Relaxed structures: SnSi5

Films of SnSi5 with (100) faces were cut to different thicknesses. Hydrogen caps every broken bond. The in-plane lattice was held at the bulk's, and all atoms relaxed.

The (100) surface of SnSi5 (I-4m2), 4.0 Å film, hydrogen-capped, relaxed in PBEsol (GPAW):
24
Lattice="3.9681 0 0 0 16.8948 0 0 0 17.711" pbc="T T F"
H 0 3.214 6.363
H 1.984 6.596 6.536
H 0 8.955 6.602
H 1.984 12.043 6.651
H 1.984 0.85 6.78
H 0 14.649 6.834
Sn 0 4.189 7.783
Si 1.984 5.754 7.786
Si 0 9.831 7.831
Si 1.984 11.125 7.849
Si 0 15.568 8.032
Si 1.984 16.866 8.007
Si 1.984 7.121 9.679
Si 0 8.419 9.704
Si 1.984 1.384 9.88
Si 0 2.678 9.862
Sn 1.984 12.637 9.928
Si 0 14.201 9.925
H 1.984 6.202 10.877
H 0 9.298 10.931
H 1.984 0.507 11.109
H 0 3.596 11.06
H 0 15.044 11.175
H 1.984 11.661 11.348

The (100) surface of SnSi5 (I-4m2), 5.9 Å film, hydrogen-capped, relaxed in PBEsol (GPAW):
30
Lattice="3.9681 0 0 0 16.8948 0 0 0 19.6941" pbc="T T F"
H 0 3.361 6.34
H 1.984 11.895 6.54
H 1.984 0.882 6.726
H 1.984 6.699 6.709
H 0 8.808 6.731
H 0 14.666 6.722
Sn 0 4.242 7.822
Si 1.984 11.067 7.802
Si 1.984 5.807 7.926
Si 0 9.774 7.892
Si 0 15.569 7.933
Si 1.984 16.87 7.934
Si 1.984 1.34 9.847
Si 0 2.651 9.847
Si 1.984 7.142 9.847
Si 0 8.467 9.847
Sn 1.984 12.637 9.847
Si 0 14.223 9.847
Si 1.984 5.807 11.768
Si 0 9.774 11.802
Si 0 15.569 11.761
Si 1.984 16.87 11.76
Sn 0 4.242 11.872
Si 1.984 11.067 11.892
H 1.984 0.882 12.968
H 1.984 6.699 12.985
H 0 8.808 12.964
H 0 14.666 12.972
H 1.984 11.895 13.154
H 0 3.361 13.354

The (100) surface of SnSi5 (I-4m2), 7.9 Å film, hydrogen-capped, relaxed in PBEsol (GPAW):
36
Lattice="3.9681 0 0 0 16.8948 0 0 0 21.6773" pbc="T T F"
H 0 3.466 6.268
H 1.984 11.81 6.515
H 1.984 0.86 6.708
H 0 14.642 6.735
H 1.984 6.781 6.757
H 0 8.746 6.799
Sn 0 4.292 7.782
Si 1.984 11.026 7.804
Si 1.984 5.853 7.947
Si 0 9.737 7.941
Si 0 15.56 7.934
Si 1.984 16.857 7.924
Si 1.984 1.356 9.817
Si 0 2.666 9.776
Sn 1.984 12.634 9.819
Si 1.984 7.133 9.91
Si 0 8.461 9.923
Si 0 14.222 9.856
Si 1.984 0.014 11.755
Si 1.984 5.774 11.821
Si 0 15.581 11.767
Sn 0 4.186 11.859
Si 0 9.804 11.86
Si 1.984 11.113 11.901
Si 1.984 1.289 13.737
Si 1.984 7.113 13.743
Si 0 14.3 13.73
Si 0 8.41 13.753
Si 0 2.579 13.873
Sn 1.984 12.739 13.896
H 1.984 0.299 14.879
H 1.984 6.194 14.942
H 0 15.228 14.92
H 0 9.307 14.969
H 0 3.363 15.163
H 1.984 11.913 15.409
